Relaxed structures: InGa2Al3Sb6

Films of InGa2Al3Sb6 with (10-10) faces were cut to different thicknesses. Each has the bulk's composition, and bare surfaces. Indices refer to the conventional cell of the ordered crystal (P31m). On the hexagonal axes of the simpler crystal in which In and Ga aren't told apart, (10-10) is of the type {11-20}. The in-plane lattice was held at the bulk's, and all atoms relaxed.

The (10-10) surface of InGa2Al3Sb6 (P31m), 6.7 Å film, relaxed in PBE (VASP):
12
Lattice="7.681 0 0 0 7.2956 0 0 0 17.6482" pbc="T T F"
Sb 5.025 2.666 6.238
Sb 0.152 6.32 6.399
Al 5.552 0.202 7.103
Ga 7.263 3.81 7.066
Sb 1.222 2.583 8.824
In 4.011 3.489 8.824
Sb 3.781 6.394 8.824
Al 1.09 7.135 8.824
Al 5.552 0.202 10.545
Ga 7.263 3.81 10.582
Sb 0.152 6.32 11.249
Sb 5.025 2.666 11.411

The (10-10) surface of InGa2Al3Sb6 (P31m), 13.3 Å film, relaxed in PBE (VASP):
24
Lattice="7.681 0 0 0 7.2956 0 0 0 24.3011" pbc="T T F"
Sb 5.055 2.707 6.191
Sb 0.11 6.358 6.427
Ga 7.233 3.862 7.132
Al 5.559 0.288 7.172
In 3.92 3.589 8.682
Sb 1.203 2.644 8.834
Al 1.18 7.218 8.756
Sb 3.802 6.461 8.855
Sb 0.001 6.301 11.021
Sb 5.187 2.648 11.089
Ga 0.024 3.59 11.076
Al 5.132 7.228 11.096
Sb 1.346 2.648 13.212
Ga 3.864 3.59 13.225
Al 1.291 7.228 13.205
Sb 3.841 6.301 13.28
Sb 7.643 6.461 15.446
Sb 5.043 2.644 15.467
Al 5.02 7.218 15.545
In 0.079 3.589 15.619
Al 1.718 0.288 17.129
Ga 3.393 3.862 17.169
Sb 3.95 6.358 17.874
Sb 1.214 2.707 18.11

The (10-10) surface of InGa2Al3Sb6 (P31m), 20.0 Å film, relaxed in PBE (VASP):
36
Lattice="7.681 0 0 0 7.2956 0 0 0 30.954" pbc="T T F"
Sb 5.041 2.726 6.193
Sb 0.108 6.381 6.436
Ga 7.225 3.882 7.116
Al 5.554 0.31 7.175
In 3.917 3.604 8.691
Sb 1.198 2.66 8.808
Al 1.176 7.234 8.77
Sb 3.8 6.478 8.859
Ga 0.016 3.61 11.04
Sb 0.003 6.32 11.042
Sb 5.182 2.668 11.102
Al 5.135 7.248 11.094
Sb 1.354 2.663 13.156
Ga 3.857 3.614 13.239
Al 1.3 7.252 13.228
Sb 3.842 6.319 13.276
Sb 5.006 2.668 15.477
In 0.007 3.625 15.477
Sb 0.007 6.485 15.477
Al 5.099 7.258 15.477
Ga 3.857 3.614 17.715
Sb 3.842 6.319 17.678
Al 1.3 7.252 17.726
Sb 1.354 2.663 17.798
Sb 5.182 2.668 19.852
Ga 0.016 3.61 19.914
Sb 0.003 6.32 19.912
Al 5.135 7.248 19.86
Sb 1.198 2.66 22.146
Sb 3.8 6.478 22.095
Al 1.176 7.234 22.184
In 3.917 3.604 22.263
Al 5.554 0.31 23.779
Ga 7.225 3.882 23.838
Sb 0.108 6.381 24.518
Sb 5.041 2.726 24.761
